Relaxed structures: SrMgPt2Zn

One point defect at a time was put into SrMgPt2Zn: Zn-on-Mg antisite; Zn-on-Pt antisite. The perfect cell has 25 atoms. Its lattice was held, and the atoms relaxed.

A neutral Zn-on-Mg antisite in SrMgPt2Zn (I-4m2), 25-atom cell, relaxed in r2SCAN:
{"group": "I-4", "cell": {"a": 9.389, "c": 11.615}, "sites": [["Mg", "8g", 0.0991, 0.2983, 0.0013], ["Pt", "4f", 0, 0.5, 0.6352], ["Pt", "8g", 0.0982, 0.8041, 0.368], ["Pt", "8g", 0.1007, 0.8007, 0.1383], ["Sr", "2c", 0, 0.5, 0.25], ["Sr", "8g", 0.1003, 0.8003, 0.7472], ["Zn", "2a", 0, 0, 0], ["Zn", "2b", 0, 0, 0.5], ["Zn", "8g", 0.1008, 0.3012, 0.4995]]}

A neutral Zn-on-Mg antisite in SrMgPt2Zn (I-4m2), 25-atom cell, relaxed in PBEsol:
{"group": "I-4", "cell": {"a": 9.316, "c": 11.583}, "sites": [["Mg", "8g", 0.0994, 0.2988, 0.0015], ["Pt", "4f", 0, 0.5, 0.6362], ["Pt", "8g", 0.0977, 0.8049, 0.3667], ["Pt", "8g", 0.1009, 0.8005, 0.139], ["Sr", "2c", 0, 0.5, 0.25], ["Sr", "8g", 0.1003, 0.8001, 0.7476], ["Zn", "2a", 0, 0, 0], ["Zn", "2b", 0, 0, 0.5], ["Zn", "8g", 0.1007, 0.3006, 0.4995]]}

A neutral Zn-on-Pt antisite in SrMgPt2Zn (I-4m2), 25-atom cell, relaxed in r2SCAN:
25
Lattice="2.0995 -6.2984 5.8075 -6.2984 -2.0995 5.8075 -6.2984 -2.0995 -5.8075" pbc="T T T"
Zn -6.302 -4.21 -2.914
Mg -4.232 -2.1 -2.928
Pt -6.286 -2.108 -1.331
Sr -4.163 -8.361 0.02
Sr -8.398 -4.199 -0.021
Sr -4.234 -4.236 0.02
Pt -10.486 -6.296 1.327
Pt -6.315 -6.295 1.325
Pt -2.083 -6.302 1.325
Pt -2.099 -2.099 1.285
Mg -6.288 -8.399 2.895
Zn -8.399 -6.323 2.889
Zn -4.199 -6.298 2.909
Mg -6.266 -4.198 2.879
Mg -2.11 -4.198 2.895
Zn -4.196 -2.088 2.893
Pt -8.391 -8.387 4.475
Pt -4.211 -4.191 4.477
Pt -0.007 -4.21 4.475
Zn -8.398 -4.199 4.584
Sr -6.259 -6.331 5.827
Sr -2.139 -6.266 5.827
Pt -4.21 -8.4 7.135
Zn -6.297 -8.373 8.696
Mg -4.199 -6.298 8.723

A neutral Zn-on-Pt antisite in SrMgPt2Zn (I-4m2), 25-atom cell, relaxed in PBEsol:
25
Lattice="2.0832 -6.2496 5.7914 -6.2496 -2.0832 5.7914 -6.2496 -2.0832 -5.7914" pbc="T T T"
Zn -6.249 -4.177 -2.905
Mg -4.189 -2.084 -2.922
Pt -6.231 -2.092 -1.318
Sr -4.13 -8.295 0.024
Sr -8.333 -4.166 -0.023
Sr -4.202 -4.205 0.024
Pt -2.068 -6.251 1.311
Pt -10.405 -6.248 1.31
Pt -6.264 -6.248 1.311
Pt -2.083 -2.083 1.277
Mg -6.237 -8.334 2.889
Zn -8.334 -6.276 2.876
Zn -4.166 -6.25 2.902
Mg -6.227 -4.166 2.869
Mg -2.095 -4.165 2.889
Zn -4.167 -2.072 2.886
Pt -8.326 -8.321 4.474
Pt -4.185 -4.157 4.474
Pt -0.007 -4.178 4.474
Zn -8.333 -4.166 4.579
Sr -6.211 -6.283 5.813
Sr -2.122 -6.216 5.813
Pt -4.177 -8.334 7.102
Zn -6.248 -8.307 8.668
Mg -4.166 -6.25 8.699
